Relaxed structures: W6Ag

Biaxial strain was applied to W6Ag in the (100) plane. Positive strain is tensile. The atoms and the rest of the lattice relaxed, so that the only stress is the imposed one.

W6Ag (Fmmm), -1.6% biaxial strain in the (100) plane, relaxed in PBEsol (VASP):
{"group": "Fmmm", "cell": {"a": 3.205, "b": 4.365, "c": 31.206}, "sites": [["Ag", "4b", 0, 0, 0.5], ["W", "8i", 0, 0, 0.0737], ["W", "8i", 0, 0, 0.2145], ["W", "8i", 0, 0, 0.3564]]}

W6Ag (Fmmm), -0.8% biaxial strain in the (100) plane, relaxed in PBEsol (VASP):
{"group": "Fmmm", "cell": {"a": 3.18, "b": 4.401, "c": 31.46}, "sites": [["Ag", "4b", 0, 0, 0.5], ["W", "8i", 0, 0, 0.0742], ["W", "8i", 0, 0, 0.2146], ["W", "8i", 0, 0, 0.3562]]}

W6Ag (Fmmm), +0.8% biaxial strain in the (100) plane, relaxed in PBEsol (VASP):
{"group": "Fmmm", "cell": {"a": 3.134, "b": 4.472, "c": 31.967}, "sites": [["Ag", "4b", 0, 0, 0.5], ["W", "8i", 0, 0, 0.0752], ["W", "8i", 0, 0, 0.2148], ["W", "8i", 0, 0, 0.3557]]}

W6Ag (Fmmm), +1.6% biaxial strain in the (100) plane, relaxed in PBEsol (VASP):
{"group": "Fmmm", "cell": {"a": 3.114, "b": 4.507, "c": 32.221}, "sites": [["Ag", "4b", 0, 0, 0.5], ["W", "8i", 0, 0, 0.0758], ["W", "8i", 0, 0, 0.2149], ["W", "8i", 0, 0, 0.3553]]}

W6Ag (Fmmm), +1.6% biaxial strain in the (100) plane, other dimensions held, relaxed in PBEsol (VASP):
{"group": "Fmmm", "cell": {"a": 3.155, "b": 4.507, "c": 32.221}, "sites": [["Ag", "4b", 0, 0, 0.5], ["W", "8i", 0, 0, 0.0759], ["W", "8i", 0, 0, 0.2149], ["W", "8i", 0, 0, 0.3553]]}
